Relaxed structures: CdHg2SeTe2

One point defect at a time was put into CdHg2SeTe2: Te vacancy (next to 2 Cd and 2 Hg); Te interstitial. The perfect cell has 30 atoms. Its lattice was held, and the atoms relaxed.

CdHg2SeTe2 (Imm2), relaxed in r2SCAN:
{"group": "Imm2", "cell": {"a": 4.563, "b": 4.566, "c": 19.176}, "sites": [["Cd", "2a", 0, 0, 0.0081], ["Hg", "2a", 0, 0, 0.3336], ["Hg", "2a", 0, 0, 0.6591], ["Se", "2b", 0, 0.5, 0.5821], ["Te", "2b", 0, 0.5, 0.246], ["Te", "2b", 0, 0.5, 0.9211]]}

A neutral Te vacancy (next to 2 Cd and 2 Hg) in CdHg2SeTe2 (Imm2), 30-atom cell, relaxed in r2SCAN:
29
Lattice="-9.125 4.5656 0 -4.5625 -9.1312 0 -6.8438 -2.2828 9.5881" pbc="T T T"
Cd -9.097 -4.57 0.028
Cd -4.591 -4.561 0.028
Cd -13.668 -4.115 0.397
Cd -9.144 -0.45 0.397
Se -6.844 -4.566 1.503
Se -6.809 0.018 1.517
Se -2.316 -0.018 1.517
Se -11.378 -4.57 1.565
Se -11.434 0.004 1.565
Hg -11.388 -6.881 3.121
Hg -6.855 -6.887 3.065
Hg -11.406 -2.283 3.133
Hg -6.832 -2.245 3.065
Hg -11.425 2.315 3.121
Te -13.688 -6.848 4.747
Te -9.091 -6.712 4.749
Te -9.103 -2.421 4.742
Te -4.596 -2.419 4.749
Te -13.709 -2.144 4.742
Hg -9.125 -9.131 6.169
Hg -13.374 -4.454 6.306
Hg -9.439 -0.112 6.306
Hg -8.226 -4.557 6.786
Hg -14.587 -0.009 6.786
Te -11.5 -9.136 7.906
Te -15.875 -4.561 7.906
Te -11.012 -4.576 7.942
Te -11.8 0.01 7.942
Cd -11.406 -2.283 9.562

A neutral Te vacancy (next to 2 Cd and 2 Hg) in CdHg2SeTe2 (Imm2), 30-atom cell, relaxed in PBEsol:
29
Lattice="-9.0421 4.5221 0 -4.521 -9.0443 0 -6.7816 -2.2611 9.4991" pbc="T T T"
Cd -9.014 -4.544 0.025
Cd -4.549 -4.5 0.025
Cd -13.55 -4.082 0.399
Cd -9.055 -0.44 0.399
Se -6.782 -4.522 1.497
Se -6.738 0.017 1.516
Se -2.304 -0.017 1.516
Se -11.27 -4.525 1.561
Se -11.335 0.003 1.561
Hg -6.784 -6.814 3.032
Hg -6.779 -2.23 3.032
Hg -11.291 -6.806 3.09
Hg -11.303 -2.261 3.099
Hg -11.314 2.284 3.09
Te -13.563 -6.783 4.717
Te -9.007 -6.657 4.71
Te -9.023 -2.391 4.709
Te -4.556 -2.387 4.71
Te -13.582 -2.131 4.709
Hg -9.042 -9.044 6.153
Hg -13.269 -4.424 6.277
Hg -9.336 -0.098 6.277
Hg -8.162 -4.52 6.642
Hg -14.443 -0.002 6.642
Te -11.394 -9.04 7.84
Te -15.732 -4.527 7.84
Te -10.902 -4.53 7.854
Te -11.703 0.008 7.854
Cd -11.303 -2.261 9.462

A neutral Te interstitial in CdHg2SeTe2 (Imm2), 30-atom cell, relaxed in r2SCAN:
31
Lattice="-9.125 4.5656 0 -4.5625 -9.1312 0 -6.8438 -2.2828 9.5881" pbc="T T T"
Cd -13.476 -4.607 0.036
Cd -9.64 0.239 0.047
Cd -9.031 -4.516 0.061
Te -6.394 -0.942 0.853
Se -6.849 -4.823 1.533
Se -11.275 -4.341 1.473
Se -1.91 -0.163 1.621
Se -11.753 0.127 1.602
Se -7.988 0.578 2.121
Hg -6.648 -7.03 3.029
Hg -11.261 -2.073 3.008
Hg -6.326 -2.654 3.062
Hg -11.388 -6.34 3.153
Hg -11.292 2.227 3.253
Te -9.046 -6.975 4.536
Te -8.885 -2.209 4.451
Te -13.534 -2.335 4.702
Te -13.621 -6.645 4.906
Te -4.387 -2.417 4.958
Hg -8.988 -4.549 5.929
Hg -8.996 -0.008 6.176
Hg -9.124 -9.114 6.385
Hg -13.559 -0.263 6.574
Hg -13.645 -4.37 6.674
Te -11.127 -4.604 7.883
Te -16.004 0.051 7.875
Te -11.399 -9.16 8.006
Te -11.193 0.008 8.025
Te -16.035 -4.421 8.117
Cd -11.574 -6.841 9.564
Cd -10.745 -2.273 9.564

A neutral Te interstitial in CdHg2SeTe2 (Imm2), 30-atom cell, relaxed in PBEsol:
31
Lattice="-9.0421 4.5221 0 -4.521 -9.0443 0 -6.7816 -2.2611 9.4991" pbc="T T T"
Cd -13.391 -4.54 0.038
Cd -8.942 -4.451 0.034
Cd -9.519 0.265 0.074
Te -6.374 -0.985 0.796
Se -11.177 -4.316 1.435
Se -6.801 -4.803 1.52
Se -1.921 -0.161 1.62
Se -11.634 0.09 1.586
Se -7.931 0.506 2.19
Hg -6.631 -6.98 3.032
Hg -11.232 -6.339 3.049
Hg -6.318 -2.662 3.027
Hg -11.168 -2.115 2.98
Hg -11.19 2.17 3.185
Te -8.803 -2.156 4.42
Te -8.97 -6.858 4.551
Te -13.42 -2.293 4.654
Te -13.48 -6.61 4.808
Te -4.356 -2.354 4.878
Hg -8.903 -4.443 5.943
Hg -8.908 0.01 6.167
Hg -8.988 -9.015 6.342
Hg -13.504 -4.367 6.527
Hg -13.418 -0.191 6.456
Te -11.047 -4.552 7.831
Te -15.826 0.063 7.818
Te -11.268 -9.053 7.934
Te -15.839 -4.347 8.047
Te -11.094 0.014 7.954
Cd -11.472 -6.768 9.495
Cd -10.685 -2.244 9.494
